Relaxed structures: Mg3Pb4S3Se4

Shear strain was applied to Mg3Pb4S3Se4 between [11-20] and [0001]. The strain is the decrease of the right angle between them, in hundredths of a radian. Only the atoms relaxed in the strained cells.

Mg3Pb4S3Se4 (R3m), relaxed in r2SCAN (VASP):
{"group": "R3m", "cell": {"a": 4.05, "c": 71.684}, "sites": [["Mg", "3a", 0, 0, 0.1453], ["Mg", "3a", 0, 0, 0.852], ["Mg", "3a", 0, 0, 0.9987], ["Pb", "3a", 0, 0, 0.2872], ["Pb", "3a", 0, 0, 0.434], ["Pb", "3a", 0, 0, 0.5669], ["Pb", "3a", 0, 0, 0.7137], ["S", "3a", 0, 0, 0.4995], ["S", "3a", 0, 0, 0.647], ["S", "3a", 0, 0, 0.7938], ["Se", "3a", 0, 0, 0.0744], ["Se", "3a", 0, 0, 0.2066], ["Se", "3a", 0, 0, 0.3534], ["Se", "3a", 0, 0, 0.9275]]}

Mg3Pb4S3Se4 (R3m), +1.12% shear strain between [11-20] and [0001], relaxed in r2SCAN (VASP):
14
Lattice="-2.0247 -0.0114 -3.5069 -2.0247 -0.0114 3.5069 2.1577 23.9062 1.169" pbc="T T T"
Se -2.007 1.43 -1.169
Pb -1.995 7.206 -1.169
S -1.951 11.898 -1.169
Se 0.029 5.332 0
Mg 0.045 10.414 0
Se 0.097 14.811 0
Pb 0.111 20.585 0
Pb -2.008 3.363 1.169
S -1.984 9.104 1.168
Mg -1.944 13.27 1.17
Se -1.917 18.69 1.169
Mg -1.893 23.787 1.169
Pb 0.097 16.742 2.338
S 0.12 22.487 2.338

Mg3Pb4S3Se4 (R3m), +1.12% shear strain between [11-20] and [0001], relaxed in PBEsol (VASP):
14
Lattice="-2.0119 -0.0113 -3.4848 -2.0119 -0.0113 3.4848 2.144 23.6139 1.1616" pbc="T T T"
Se -1.995 1.415 -1.162
Pb -1.98 7.121 -1.161
S -1.942 11.742 -1.162
Se 0.028 5.263 0
Mg 0.048 10.285 0
Se 0.095 14.636 0
Pb 0.111 20.34 0
Pb -1.994 3.331 1.162
S -1.972 8.976 1.161
Mg -1.932 13.113 1.162
Se -1.906 18.461 1.162
Mg -1.88 23.497 1.162
Pb 0.096 16.549 2.323
S 0.118 22.201 2.323

Mg3Pb4S3Se4 (R3m), +2.25% shear strain between [11-20] and [0001], relaxed in r2SCAN (VASP):
14
Lattice="-2.0247 -0.0229 -3.5069 -2.0247 -0.0229 3.5069 2.2918 23.9177 1.169" pbc="T T T"
Se -1.989 1.421 -1.169
Pb -1.965 7.192 -1.17
S -1.875 11.889 -1.17
Se 0.057 5.333 -0.001
Mg 0.091 10.412 0
Se 0.195 14.813 0.001
Pb 0.222 20.584 0
Pb -1.992 3.35 1.169
S -1.943 9.093 1.166
Mg -1.864 13.258 1.172
Se -1.808 18.679 1.169
Mg -1.76 23.774 1.169
Pb 0.194 16.741 2.339
S 0.242 22.488 2.337

Mg3Pb4S3Se4 (R3m), +2.25% shear strain between [11-20] and [0001], relaxed in PBEsol (VASP):
14
Lattice="-2.0119 -0.0227 -3.4848 -2.0119 -0.0227 3.4848 2.2773 23.6253 1.1616" pbc="T T T"
Se -1.978 1.405 -1.162
Pb -1.949 7.109 -1.162
S -1.871 11.732 -1.162
Se 0.057 5.264 -0.001
Mg 0.096 10.284 0
Se 0.191 14.638 0.001
Pb 0.222 20.339 0
Pb -1.976 3.319 1.162
S -1.932 8.965 1.16
Mg -1.851 13.101 1.163
Se -1.799 18.45 1.162
Mg -1.748 23.485 1.162
Pb 0.194 16.549 2.324
S 0.237 22.201 2.323

Mg3Pb4S3Se4 (R3m), +3.38% shear strain between [11-20] and [0001], relaxed in r2SCAN (VASP):
14
Lattice="-2.0247 -0.0344 -3.5069 -2.0247 -0.0344 3.5069 2.4259 23.9292 1.169" pbc="T T T"
Mg 0.395 23.79 -2.336
Se -1.971 1.415 -1.17
Pb -1.941 7.174 -1.169
S -1.789 11.887 -1.174
Se 0.085 5.336 -0.003
Mg 0.128 10.403 0.005
Se 0.298 14.821 0.001
Pb 0.334 20.579 0
Pb -1.98 3.333 1.17
S -1.903 9.085 1.164
Mg -1.784 13.241 1.176
Se -1.695 18.673 1.168
Pb 0.293 16.738 2.341
S 0.366 22.493 2.335

Mg3Pb4S3Se4 (R3m), +3.38% shear strain between [11-20] and [0001], relaxed in PBEsol (VASP):
14
Lattice="-2.0119 -0.034 -3.4848 -2.0119 -0.034 3.4848 2.4105 23.6367 1.1616" pbc="T T T"
Se -1.961 1.395 -1.162
Pb -1.918 7.096 -1.163
S -1.799 11.723 -1.163
Se 0.085 5.264 -0.002
Mg 0.144 10.281 0
Se 0.288 14.64 0.002
Pb 0.334 20.338 0
Pb -1.959 3.307 1.162
S -1.891 8.953 1.158
Mg -1.771 13.089 1.166
Se -1.691 18.44 1.162
Mg -1.615 23.472 1.162
Pb 0.291 16.548 2.326
S 0.358 22.202 2.322
